Relaxed structures: HgGeS

In HgGeS, a fraction x of the Ge atoms was replaced by Si. Every composition used one cell of 12 atoms with 4 of these sites, and the atoms and the lattice relaxed.

HgGeS (Pmn21), relaxed in PBEsol (GPAW):
{"group": "Pmn2_1", "cell": {"a": 3.506, "b": 7.311, "c": 5.341}, "sites": [["Ge", "2a", 0, 0.6198, 0.4893], ["Hg", "2a", 0, 0.0333, 0.0073], ["S", "2a", 0, 0.6105, 0.955]]}

HgGeS (Pmn21), relaxed in BEEF-vdW (VASP) (doubtful: it relaxed to a cell whose proportions differ from the given one's by over 8%):
{"group": "Pmn2_1", "cell": {"a": 3.616, "b": 8.544, "c": 5.79}, "sites": [["Ge", "2a", 0, 0.6084, 0.4607], ["Hg", "2a", 0, 0.0461, 0.0978], ["S", "2a", 0, 0.5812, 0.8931]]}

HgGeS (Pmn21), relaxed in r2SCAN (VASP):
{"group": "Pmn2_1", "cell": {"a": 3.495, "b": 7.767, "c": 5.645}, "sites": [["Ge", "2a", 0, 0.6231, 0.4524], ["Hg", "2a", 0, 0.028, 0.1148], ["S", "2a", 0, 0.586, 0.8844]]}

Hg2SiGeS2 (Pc), relaxed in MS-B86bl (VASP):
{"group": "Pc", "cell": {"a": 6.51, "b": 8.085, "c": 6.446, "beta": 115.75}, "sites": [["Ge", "2a", 0.2447, 0.3711, 0.263], ["Hg", "2a", 0.0202, 0.065, 0.9495], ["Hg", "2a", 0.5376, 0.0583, 0.4966], ["S", "2a", 0.4665, 0.4118, 0.0421], ["S", "2a", 0.9471, 0.4209, 0.5423], ["Si", "2a", 0.7356, 0.3977, 0.7548]]}

Hg4Si3GeS4 (Cm), relaxed in r2SCAN (VASP):
{"group": "Cm", "cell": {"a": 11.003, "b": 6.775, "c": 7.763, "beta": 90.5}, "sites": [["Ge", "2a", 0.2307, 0.5, 0.367], ["Hg", "2a", 0.0396, 0, 0.954], ["Hg", "2a", 0.0499, 0.5, 0.9479], ["Hg", "4b", 0.2972, 0.2379, 0.0411], ["S", "2a", 0.444, 0, 0.4256], ["S", "2a", 0.4508, 0.5, 0.4194], ["S", "4b", 0.1949, 0.2465, 0.5861], ["Si", "2a", 0.2322, 0, 0.3897], ["Si", "4b", 0.4859, 0.2534, 0.621]]}

HgSiS (Pmn21), relaxed in PBEsol (GPAW):
{"group": "Pmn2_1", "cell": {"a": 3.285, "b": 7.348, "c": 5.141}, "sites": [["Hg", "2a", 0, 0.0579, 0.9899], ["S", "2a", 0, 0.6068, 0.9591], ["Si", "2a", 0, 0.6167, 0.5026]]}

HgSiS (Pmn21), relaxed in r2SCAN (VASP):
{"group": "Pmn2_1", "cell": {"a": 3.353, "b": 7.763, "c": 5.444}, "sites": [["Hg", "2a", 0, 0.0523, 0.0806], ["S", "2a", 0, 0.5818, 0.8974], ["Si", "2a", 0, 0.6194, 0.4736]]}

HgSiS (Pmn21), relaxed in MS-B86bl (VASP) (doubtful: it relaxed to a cell whose proportions differ from the given one's by over 8%):
{"group": "Pmn2_1", "cell": {"a": 3.338, "b": 8.097, "c": 5.418}, "sites": [["Hg", "2a", 0, 0.0673, 0.0727], ["S", "2a", 0, 0.5795, 0.9028], ["Si", "2a", 0, 0.6146, 0.4761]]}
